Orthorhombic Sr2PtO2S2 from first principles

This crystal was modelled from Sr2RhO2S2 (Imm2; itself made from Sr2RhO4 by substitution) by replacing Rh by Pt.

How was it computed?
VASP relaxed the cell in PBE, with PBE PAW potentials (O, S, Sr_sv, Pt), a 520 eV cutoff, Gaussian smearing of 0.1 eV. A copy was also relaxed with the machine-learned potential SevenNet-l3i5.

Computing times, on virtual CPUs of a shared server
Method | k-points | One run
PBE (VASP) | 10×10×10 | 2.5 min on 8 CPUs
SevenNet-l3i5 | n/a | under 1 s on 1 CPU
One run is the wall time to compute the 7-atom cell from scratch, at fixed geometry with those k-points, plus any analysis of its bands, orbitals and charges, which differs between methods.

A machine-learned potential finds that this structure, once disturbed, distorts and gains at least 12 meV per atom. The density of states is a broadened average over interpolated bands, and can be 20% or more from the value at the Fermi level itself. The orbitals' densities at the program's own Fermi level add up to more than the PBE density of states. Two such values in three are over 10% too low, and some by half. The formation energy's elemental references include the S8 molecule.

Where are the atoms?
The crystal is orthorhombic (Imm2). Its primitive cell in POSCAR format:
Sr2PtO2S2
1.0
0 4.1265 0
0 0 4.6001
7.0793 2.0632 -2.3001
O S Sr Pt
2 2 2 1
Direct
0.8386 0.1614 0.3228
0.4536 0.0464 0.0929
0.1589 0.8411 0.6822
0.0226 0.4774 0.9547
0.673 0.327 0.6541
0.3704 0.6296 0.2593
0.983 0.017 0.0339

What is known of its stability?
At 0 K, SevenNet-l3i5 finds it unstable, with imaginary vibration at the zone centre (down to 127i cm⁻¹).

What does the calculation predict?
Method | Formation energy (eV/atom) | Volume per atom (Å³) | Density of states at E_F (states/eV per atom)
PBE | −1.416 | 19.20 | 0.12
SevenNet-l3i5 | −1.366 | 19.66 | n/a

It has no band gap in PBE, and the states at the Fermi level are mainly Pt d, O p and S p.